Crystal record: Y3TaN4 (Cmmm)

This crystal was modelled from Sc3TaN4 (Cmmm) by replacing Sc by Y.

How was it computed?
PBEsol: plane-wave DFT (our DFT code), gave the structure
PET-OMAD-S: machine-learned potential, relaxed for itself
r2SCAN: meta-GGA DFT (our DFT code), relaxed for itself

Computing times, on virtual CPUs of a shared AMD EPYC server
Method | k-points | One run
PBEsol (our DFT code) | 8×8×12 | 53 s on 1 CPU
r2SCAN (our DFT code) | 8×8×12 | 72 s on 1 CPU
OFR2 (VASP) | 8×8×12 | not given
HSE06 (our DFT code) | 7×7×10 | 49 s on 6 CPUs
PET-OMAD-S | n/a | under 1 s on 1 CPU
One run is the wall time to compute the 8-atom cell from scratch, at fixed geometry with those k-points, plus any analysis of its bands, orbitals and charges, which differs between methods.

The resistivity is only the part that phonons cause in a perfect, ordered crystal, by the Boltzmann equation with harmonic phonons and no thermal expansion. In tests, half of 74 compounds measured 1.1 to 2 times r2SCAN's value, or 1.2 to 2.1 times PBEsol's, in part from their defects. A quarter measured more, carbides often several times as much, and a few about a third less than was computed. Spin-orbit coupling is left out, and can matter with Ta: in tests with Ta, W, Re, Ir and Pt, leaving it out put the resistivity 4 to 36% low. The mean over directions is the inverse of the mean conductivity, and is near a polycrystal's value.

What does the calculation predict?
Formation energy (eV/atom): PBEsol gives −1.703, PET-OMAD-S gives −1.748, r2SCAN gives −1.756
Volume per atom (Å³): PBEsol gives 12.94, PET-OMAD-S gives 12.93, r2SCAN gives 13.23
Resistivity from phonons at 300 K (mean over directions), in μΩ cm: PBEsol gives 22.4
Bulk modulus (GPa): PBEsol gives 213, PET-OMAD-S gives 198

It has no band gap in PBEsol, and the states at the Fermi level are mainly Y d and Ta d. It has none in HSE06 either.

What is known of its stability?
At 0 K, PBEsol finds no imaginary vibration in a supercell of 128 atoms.

Where are the atoms?
The crystal is orthorhombic, Cmmm (No. 65), with a = 6.681 Å, b = 9.372 Å, c = 3.306 Å. Its sites are N 4h (0.273, 0, 1/2), 4i (0, 0.266, 0); Y 2a (0, 0, 0), 4f (1/4, 1/4, 1/2); Ta 2b (0, 1/2, 0).